Relaxed structures: TiSi2

The outermost plane of Ti on both faces of a (100) film of TiSi2 was replaced by Zr, Hf or Ta. The film has 18 atoms in its cell. They relaxed, at the in-plane lattice that an earlier step gave it.

A (100) film of TiSi2, about 7 Å thick, relaxed in PBEsol (GPAW):
18
Lattice="5.9061 -0.0012 0 -0.2425 5.9011 0 0 0 18.9466" pbc="T T F"
Ti 0 0 6.526
Si 1.875 1.71 6.669
Si 3.789 4.19 6.669
Si 3.966 1.028 7.634
Si 1.698 4.872 7.634
Ti -0.121 2.951 7.67
Si 0.887 0.942 8.893
Ti 2.832 2.95 8.875
Si 4.777 4.958 8.893
Ti 2.953 -0.001 10.072
Si 4.898 2.008 10.054
Si 0.765 3.892 10.054
Ti 0 0 11.276
Si 1.819 1.922 11.312
Si 3.845 3.978 11.312
Si 3.91 1.24 12.278
Si 1.754 4.66 12.278
Ti -0.121 2.951 12.42

A (100) film of TiSi2, about 7 Å thick, relaxed in LDA (VASP):
18
Lattice="5.9061 -0.0012 0 -0.2425 5.9011 0 0 0 18.9466" pbc="T T F"
Ti 0 0 6.565
Si 1.85 1.682 6.732
Si 3.814 4.218 6.732
Si 3.974 1.057 7.626
Si 1.689 4.843 7.626
Ti -0.121 2.951 7.702
Si 0.878 0.93 8.906
Ti 2.832 2.95 8.88
Si 4.786 4.97 8.906
Si 4.907 2.019 10.04
Si 0.756 3.881 10.04
Ti 2.953 -0.001 10.067
Ti 0 0 11.245
Si 1.811 1.893 11.321
Si 3.853 4.007 11.321
Si 3.935 1.268 12.214
Si 1.729 4.632 12.214
Ti -0.121 2.951 12.381

A (100) film of TiSi2, about 7 Å thick, with Zr for the outermost Ti, relaxed in PBEsol (GPAW):
18
Lattice="5.9061 -0.0012 0 -0.2425 5.9011 0 0 0 18.8944" pbc="T T F"
Zr 0 0 6.349
Si 2.003 2.025 6.49
Si 3.66 3.875 6.49
Si 3.906 1.032 7.647
Ti -0.121 2.951 7.64
Si 1.757 4.868 7.647
Si 0.91 0.972 8.832
Si 4.753 4.928 8.832
Ti 2.832 2.95 8.912
Ti 2.953 -0.001 9.983
Si 4.875 1.978 10.063
Si 0.789 3.922 10.063
Si 1.879 1.918 11.248
Si 3.785 3.982 11.248
Ti 0 0 11.254
Si 3.781 0.925 12.404
Si 1.882 4.975 12.404
Zr -0.121 2.951 12.545

A (100) film of TiSi2, about 7 Å thick, with Hf for the outermost Ti, relaxed in PBEsol (GPAW):
18
Lattice="5.9061 -0.0012 0 -0.2425 5.9011 0 0 0 18.8944" pbc="T T F"
Hf 0 0 6.396
Si 1.997 2.024 6.473
Si 3.666 3.876 6.473
Si 3.892 1.037 7.634
Ti -0.121 2.951 7.634
Si 1.772 4.863 7.634
Si 0.908 0.971 8.841
Si 4.755 4.929 8.841
Ti 2.832 2.95 8.907
Ti 2.953 -0.001 9.987
Si 4.877 1.978 10.053
Si 0.787 3.922 10.053
Ti 0 0 11.261
Si 1.893 1.912 11.261
Si 3.77 3.988 11.261
Si 3.788 0.925 12.421
Si 1.876 4.975 12.421
Hf -0.121 2.951 12.499

A (100) film of TiSi2, about 7 Å thick, with Ta for the outermost Ti, relaxed in PBEsol (GPAW):
18
Lattice="5.9061 -0.0012 0 -0.2425 5.9011 0 0 0 18.8944" pbc="T T F"
Ta 0 0 6.549
Si 1.877 1.766 6.573
Si 3.786 4.134 6.573
Si 3.919 1.021 7.62
Ti -0.121 2.951 7.64
Si 1.745 4.879 7.62
Ti 2.832 2.95 8.83
Si 0.904 0.951 8.87
Si 4.76 4.949 8.87
Si 4.881 1.998 10.024
Si 0.782 3.902 10.024
Ti 2.953 -0.001 10.064
Ti 0 0 11.254
Si 1.866 1.929 11.275
Si 3.798 3.971 11.275
Si 3.907 1.183 12.321
Ta -0.121 2.951 12.346
Si 1.756 4.717 12.321

A (100) film of TiSi2, about 7 Å thick, with Ta for the outermost Ti, relaxed in LDA (VASP):
18
Lattice="5.9061 -0.0012 0 -0.2425 5.9011 0 0 0 18.8944" pbc="T T F"
Ta 0 0 6.581
Si 1.853 1.749 6.625
Si 3.811 4.151 6.625
Si 3.925 1.044 7.622
Si 1.739 4.856 7.622
Ti -0.121 2.951 7.667
Ti 2.832 2.95 8.834
Si 0.9 0.946 8.881
Si 4.764 4.954 8.881
Si 4.885 2.003 10.014
Si 0.778 3.897 10.014
Ti 2.953 -0.001 10.061
Ti 0 0 11.228
Si 1.86 1.905 11.273
Si 3.803 3.995 11.273
Si 3.932 1.201 12.27
Ta -0.121 2.951 12.313
Si 1.732 4.699 12.27
